Relaxed structures: CoTi2Ge2

Films of CoTi2Ge2 with (100) faces were cut to different thicknesses. Each has the bulk's composition, and bare surfaces. Indices refer to the conventional cell of the ordered crystal (P4/mbm). The in-plane lattice was held at the bulk's, and all atoms relaxed.

CoTi2Ge2 (P4/mbm), relaxed in PBEsol:
{"group": "P4/mbm", "cell": {"a": 6.06, "c": 3.906}, "sites": [["Co", "2b", 0, 0, 0.5], ["Ge", "4h", 0.1451, 0.3549, 0.5], ["Ti", "4g", 0.1639, 0.6639, 0]]}

CoTi2Ge2 (P4/mbm), relaxed in r2SCAN+rVV10:
{"group": "P4/mbm", "cell": {"a": 6.067, "c": 3.929}, "sites": [["Co", "2b", 0, 0, 0.5], ["Ge", "4h", 0.1447, 0.3553, 0.5], ["Ti", "4g", 0.1643, 0.6643, 0]]}

The (100) surface of CoTi2Ge2 (P4/mbm), 6.1 Å film, relaxed in r2SCAN:
10
Lattice="6.0823 0 0 0 3.9409 0 0 0 18.0174" pbc="T T F"
Ge 1.572 1.97 6.296
Ti 3.546 0 6.718
Ge 5.528 1.97 7.779
Co 3.213 1.97 7.984
Ti 1.347 0 8.51
Ti 4.388 0 9.508
Co 0.172 1.97 10.033
Ge 2.487 1.97 10.239
Ti 0.504 0 11.3
Ge 4.614 1.97 11.722

The (100) surface of CoTi2Ge2 (P4/mbm), 6.1 Å film, relaxed in PBEsol:
10
Lattice="6.0599 0 0 0 3.9064 0 0 0 18.0174" pbc="T T F"
Ge 1.576 1.953 6.308
Ti 3.54 0 6.747
Ge 5.501 1.953 7.763
Co 3.192 1.953 8.014
Ti 1.342 0 8.509
Ti 4.372 0 9.508
Co 0.162 1.953 10.003
Ge 2.471 1.953 10.255
Ti 0.51 0 11.27
Ge 4.606 1.953 11.71

The (100) surface of CoTi2Ge2 (P4/mbm), 6.1 Å film, relaxed in r2SCAN+rVV10:
10
Lattice="6.0668 0 0 0 3.9295 0 0 0 18.0174" pbc="T T F"
Ge 1.566 1.965 6.297
Ti 3.547 0 6.72
Ge 5.512 1.965 7.78
Co 3.2 1.965 7.986
Ti 1.342 0 8.51
Ti 4.375 0 9.508
Co 0.167 1.965 10.031
Ge 2.479 1.965 10.237
Ti 0.513 0 11.298
Ge 4.599 1.965 11.72

The (100) surface of CoTi2Ge2 (P4/mbm), 9.1 Å film, relaxed in r2SCAN:
15
Lattice="6.0823 0 0 0 3.9409 0 0 0 21.0473" pbc="T T F"
Ge 1.177 1.97 6.312
Ti 4.167 0 6.789
Co 3.122 1.97 7.616
Ge 5.413 1.97 8.183
Ti 1.14 0 8.289
Ti 4.196 0 9.542
Ge 2.146 1.97 9.675
Co 0 1.97 10.524
Ge 3.936 1.97 11.372
Ti 1.886 0 11.505
Ti 4.943 0 12.758
Ge 0.669 1.97 12.864
Co 2.96 1.97 13.432
Ti 1.915 0 14.258
Ge 4.905 1.97 14.735

The (100) surface of CoTi2Ge2 (P4/mbm), 9.1 Å film, relaxed in PBEsol:
15
Lattice="6.0599 0 0 0 3.9064 0 0 0 21.0473" pbc="T T F"
Ge 1.147 1.953 6.333
Ti 4.197 0 6.803
Co 3.108 1.953 7.617
Ge 5.388 1.953 8.215
Ti 1.125 0 8.311
Ti 4.167 0 9.547
Ge 2.138 1.953 9.677
Co 0 1.953 10.524
Ge 3.921 1.953 11.37
Ti 1.893 0 11.5
Ti 4.935 0 12.736
Ge 0.672 1.953 12.832
Co 2.952 1.953 13.431
Ti 1.862 0 14.244
Ge 4.913 1.953 14.714

The (100) surface of CoTi2Ge2 (P4/mbm), 9.1 Å film, relaxed in r2SCAN+rVV10:
15
Lattice="6.0668 0 0 0 3.9295 0 0 0 21.0473" pbc="T T F"
Ge 1.163 1.965 6.318
Ti 4.167 0 6.787
Co 3.112 1.965 7.617
Ge 5.397 1.965 8.192
Ti 1.136 0 8.296
Ti 4.183 0 9.545
Ge 2.142 1.965 9.676
Co 0 1.965 10.524
Ge 3.924 1.965 11.371
Ti 1.883 0 11.503
Ti 4.931 0 12.751
Ge 0.669 1.965 12.855
Co 2.955 1.965 13.431
Ti 1.9 0 14.26
Ge 4.903 1.965 14.729

The (100) surface of CoTi2Ge2 (P4/mbm), 12.1 Å film, relaxed in r2SCAN:
20
Lattice="6.0823 0 0 0 3.9409 0 0 0 24.0773" pbc="T T F"
Ge 1.195 1.97 6.296
Ti 4.141 0 6.782
Co 3.125 1.97 7.625
Ge 5.422 1.97 8.147
Ti 1.154 0 8.281
Ti 4.23 0 9.543
Ge 2.145 1.97 9.68
Co 6.057 1.97 10.487
Ge 3.914 1.97 11.42
Ti 2.069 0 11.535
Ti 5.11 0 12.542
Ge 0.873 1.97 12.657
Co 3.016 1.97 13.591
Ge 5.186 1.97 14.397
Ti 1.189 0 14.534
Ti 4.195 0 15.796
Ge 2.381 1.97 15.931
Co 0.084 1.97 16.452
Ti 1.099 0 17.295
Ge 4.237 1.97 17.782

The (100) surface of CoTi2Ge2 (P4/mbm), 12.1 Å film, relaxed in PBEsol:
20
Lattice="6.0599 0 0 0 3.9064 0 0 0 24.0773" pbc="T T F"
Ge 1.166 1.953 6.322
Ti 4.177 0 6.802
Co 3.111 1.953 7.629
Ge 5.398 1.953 8.189
Ti 1.143 0 8.306
Ti 4.198 0 9.552
Ge 2.137 1.953 9.686
Co 6.037 1.953 10.497
Ge 3.902 1.953 11.421
Ti 2.061 0 11.533
Ti 5.091 0 12.544
Ge 0.872 1.953 12.657
Co 3.007 1.953 13.58
Ge 5.167 1.953 14.391
Ti 1.168 0 14.525
Ti 4.173 0 15.771
Ge 2.368 1.953 15.889
Co 0.081 1.953 16.448
Ti 1.147 0 17.276
Ge 4.196 1.953 17.755

The (100) surface of CoTi2Ge2 (P4/mbm), 12.1 Å film, relaxed in r2SCAN+rVV10:
20
Lattice="6.0668 0 0 0 3.9295 0 0 0 24.0773" pbc="T T F"
Ge 1.184 1.965 6.305
Ti 4.14 0 6.784
Co 3.115 1.965 7.63
Ge 5.407 1.965 8.159
Ti 1.151 0 8.294
Ti 4.218 0 9.549
Ge 2.143 1.965 9.685
Co 6.043 1.965 10.49
Ge 3.905 1.965 11.421
Ti 2.063 0 11.535
Ti 5.096 0 12.542
Ge 0.871 1.965 12.656
Co 3.01 1.965 13.587
Ge 5.176 1.965 14.392
Ti 1.184 0 14.528
Ti 4.184 0 15.783
Ge 2.374 1.965 15.918
Co 0.082 1.965 16.448
Ti 1.106 0 17.294
Ge 4.217 1.965 17.773
